Relaxed structures: CoCu2Al3

Films of CoCu2Al3 with (11-20) faces were cut to different thicknesses. Each has the bulk's composition, and bare surfaces. The in-plane lattice was held at the bulk's, and all atoms relaxed.

CoCu2Al3 (P3m1), spin-polarized, relaxed in PBEsol:
{"group": "P3m1", "cell": {"a": 2.72, "c": 12.129}, "sites": [["Al", "1a", 0, 0, 0.5201], ["Al", "1c", "2/3", "1/3", 0.3248], ["Al", "1c", "2/3", "1/3", 0.8264], ["Co", "1b", "1/3", "2/3", 0.6725], ["Cu", "1a", 0, 0, 0.9963], ["Cu", "1b", "1/3", "2/3", 0.1599]]}

The (11-20) surface of CoCu2Al3 (P3m1), 4.1 Å film, spin-polarized, relaxed in r2SCAN:
18
Lattice="12.2008 0 0 0 4.7108 0 0 0 15.72" pbc="T T F"
Al 5.931 2.441 6.419
Al 8.237 3.764 6.382
Al 2.097 3.984 6.446
Cu 10.23 0.555 6.66
Co 4.021 0.861 6.707
Cu 12.196 2.543 6.659
Al 6.019 0.019 7.86
Cu 0.094 0.096 7.86
Al 8.216 1.44 7.86
Al 1.997 1.67 7.86
Cu 10.133 2.957 7.86
Co 4.025 3.211 7.86
Co 4.021 0.861 9.013
Cu 10.23 0.555 9.06
Cu 12.196 2.543 9.061
Al 5.931 2.441 9.301
Al 8.237 3.764 9.338
Al 2.097 3.984 9.274

The (11-20) surface of CoCu2Al3 (P3m1), 4.1 Å film, spin-polarized, relaxed in PBEsol:
18
Lattice="12.1292 0 0 0 4.7109 0 0 0 15.72" pbc="T T F"
Al 5.834 2.43 6.41
Al 8.19 3.763 6.363
Al 2.142 3.971 6.456
Cu 10.179 0.602 6.661
Cu 12.127 2.54 6.658
Co 3.991 0.852 6.763
Cu 0.111 0.089 7.86
Al 8.157 1.441 7.86
Al 1.998 1.689 7.86
Cu 10.07 2.989 7.86
Co 4.009 3.187 7.86
Al 5.956 4.688 7.86
Co 3.991 0.852 8.957
Cu 10.179 0.602 9.06
Cu 12.127 2.54 9.062
Al 5.834 2.43 9.31
Al 2.142 3.971 9.265
Al 8.19 3.763 9.357

The (11-20) surface of CoCu2Al3 (P3m1), 5.4 Å film, spin-polarized, relaxed in r2SCAN:
24
Lattice="12.2008 0 0 0 4.7108 0 0 0 17.0801" pbc="T T F"
Al 5.952 2.418 6.411
Al 8.259 3.833 6.395
Al 2.04 3.949 6.503
Cu 10.208 0.67 6.724
Co 4.033 0.804 6.802
Cu 0.009 2.46 6.754
Cu 0.04 0.073 7.818
Al 8.202 1.513 7.781
Al 2.042 1.624 7.812
Cu 10.163 3.048 7.819
Co 4.035 3.174 7.779
Al 6.022 4.701 7.836
Al 6.022 2.345 9.244
Cu 10.163 0.693 9.261
Co 4.035 0.818 9.301
Cu 0.04 2.428 9.262
Al 8.202 3.869 9.299
Al 2.042 3.979 9.268
Cu 0.009 0.104 10.327
Co 4.033 3.159 10.278
Cu 10.208 3.026 10.356
Al 2.04 1.594 10.577
Al 5.952 0.062 10.669
Al 8.259 1.478 10.685

The (11-20) surface of CoCu2Al3 (P3m1), 5.4 Å film, spin-polarized, relaxed in PBEsol:
24
Lattice="12.1292 0 0 0 4.7109 0 0 0 17.0801" pbc="T T F"
Al 5.803 2.352 6.37
Al 8.193 3.822 6.365
Al 2.127 3.993 6.461
Cu 10.16 0.697 6.738
Cu 0.033 2.496 6.778
Co 4.004 0.783 6.907
Cu 0.075 0.094 7.803
Al 8.134 1.504 7.773
Al 2.064 1.677 7.826
Cu 10.094 3.069 7.825
Co 4.012 3.154 7.8
Al 5.948 4.624 7.841
Al 5.948 2.268 9.239
Cu 10.094 0.714 9.255
Co 4.012 0.798 9.28
Cu 0.075 2.45 9.277
Al 8.134 3.859 9.307
Al 2.064 4.032 9.254
Co 4.004 3.138 10.173
Cu 0.033 0.141 10.302
Cu 10.16 3.053 10.342
Al 2.127 1.638 10.619
Al 8.193 1.467 10.715
Al 5.803 4.707 10.71

The (11-20) surface of CoCu2Al3 (P3m1), 6.8 Å film, spin-polarized, relaxed in r2SCAN:
30
Lattice="12.2008 0 0 0 4.7108 0 0 0 18.4401" pbc="T T F"
Al 5.857 2.336 6.429
Al 8.31 3.86 6.405
Al 2.072 3.953 6.454
Cu 10.251 0.709 6.743
Cu 0.013 2.507 6.748
Co 4.004 0.764 6.85
Al 8.197 1.54 7.783
Al 2.035 1.65 7.804
Co 4.019 3.151 7.836
Al 6.008 4.631 7.795
Cu 0.071 0.077 7.911
Cu 10.178 3.091 7.88
Cu 10.211 0.749 9.22
Co 4.033 0.751 9.22
Al 5.879 2.307 9.22
Cu 0.006 2.451 9.22
Al 8.221 3.907 9.22
Al 2.132 3.957 9.22
Cu 0.071 0.077 10.529
Al 2.035 1.65 10.636
Cu 10.178 3.091 10.56
Co 4.019 3.151 10.604
Al 6.008 4.631 10.645
Al 8.197 1.54 10.657
Co 4.004 0.764 11.59
Cu 10.251 0.709 11.697
Cu 0.013 2.507 11.692
Al 5.857 2.336 12.011
Al 8.31 3.86 12.035
Al 2.072 3.953 11.986

The (11-20) surface of CoCu2Al3 (P3m1), 6.8 Å film, spin-polarized, relaxed in PBEsol:
30
Lattice="12.1292 0 0 0 4.7109 0 0 0 18.4401" pbc="T T F"
Al 5.746 2.334 6.405
Al 2.095 3.927 6.424
Al 8.25 3.896 6.396
Co 3.975 0.714 6.841
Cu 10.2 0.74 6.764
Cu 0.037 2.49 6.759
Al 2.062 1.627 7.808
Al 8.133 1.573 7.761
Co 3.992 3.141 7.837
Al 5.942 4.632 7.804
Cu 0.083 0.06 7.912
Cu 10.126 3.116 7.883
Co 4.012 0.767 9.22
Cu 10.152 0.778 9.22
Al 5.83 2.303 9.22
Cu 0.022 2.431 9.22
Al 8.173 3.932 9.22
Al 2.145 3.956 9.22
Cu 0.083 0.06 10.528
Al 2.062 1.627 10.632
Co 3.992 3.141 10.603
Cu 10.126 3.116 10.558
Al 5.942 4.632 10.636
Al 8.133 1.573 10.679
Co 3.975 0.714 11.599
Cu 10.2 0.74 11.676
Cu 0.037 2.49 11.681
Al 5.746 2.334 12.035
Al 2.095 3.927 12.016
Al 8.25 3.896 12.044

The (11-20) surface of CoCu2Al3 (P3m1), 8.2 Å film, spin-polarized, relaxed in r2SCAN:
36
Lattice="12.2008 0 0 0 4.7108 0 0 0 19.8001" pbc="T T F"
Al 5.849 2.374 6.399
Al 8.28 3.894 6.406
Al 2.041 3.919 6.469
Co 4.002 0.747 6.766
Cu 10.251 0.682 6.783
Cu 0.007 2.432 6.822
Al 8.2 1.567 7.73
Al 2.068 1.604 7.823
Co 4.016 3.159 7.809
Al 5.978 4.676 7.788
Cu 0.068 0.028 7.923
Cu 10.178 3.098 7.916
Co 4.038 0.779 9.206
Al 5.886 2.336 9.204
Al 2.156 3.937 9.223
Al 8.215 3.946 9.232
Cu 10.222 0.804 9.271
Cu 0.051 2.415 9.303
Cu 0.051 0.06 10.497
Cu 10.222 3.159 10.529
Al 2.156 1.582 10.578
Al 8.215 1.591 10.568
Co 4.038 3.134 10.594
Al 5.886 4.691 10.596
Cu 10.178 0.743 11.884
Cu 0.068 2.383 11.877
Co 4.016 0.803 11.991
Al 5.978 2.321 12.012
Al 2.068 3.96 11.977
Al 8.2 3.922 12.07
Cu 0.007 0.076 12.978
Cu 10.251 3.038 13.017
Co 4.002 3.102 13.034
Al 2.041 1.564 13.331
Al 5.849 0.018 13.401
Al 8.28 1.539 13.394

The (11-20) surface of CoCu2Al3 (P3m1), 8.2 Å film, spin-polarized, relaxed in PBEsol:
36
Lattice="12.1292 0 0 0 4.7109 0 0 0 19.8001" pbc="T T F"
Al 5.732 2.344 6.377
Al 8.249 3.929 6.383
Al 2.098 3.909 6.466
Co 3.954 0.722 6.823
Cu 10.206 0.727 6.8
Cu 0.027 2.442 6.842
Al 8.137 1.596 7.704
Al 2.072 1.598 7.832
Co 3.991 3.129 7.835
Al 5.914 4.652 7.782
Cu 0.082 0.022 7.928
Cu 10.121 3.122 7.922
Co 4.016 0.762 9.24
Al 5.836 2.315 9.194
Al 2.162 3.932 9.217
Al 8.165 3.973 9.225
Cu 10.154 0.822 9.275
Cu 0.055 2.402 9.316
Cu 0.055 0.046 10.484
Cu 10.154 3.178 10.525
Al 2.162 1.576 10.583
Al 8.165 1.618 10.575
Co 4.016 3.117 10.56
Al 5.836 4.671 10.606
Cu 10.121 0.767 11.878
Cu 0.082 2.378 11.872
Co 3.991 0.774 11.965
Al 5.914 2.296 12.018
Al 2.072 3.954 11.968
Al 8.137 3.952 12.096
Cu 0.027 0.086 12.958
Co 3.954 3.077 12.977
Cu 10.206 3.083 13
Al 2.098 1.553 13.335
Al 8.249 1.573 13.417
Al 5.732 4.699 13.424
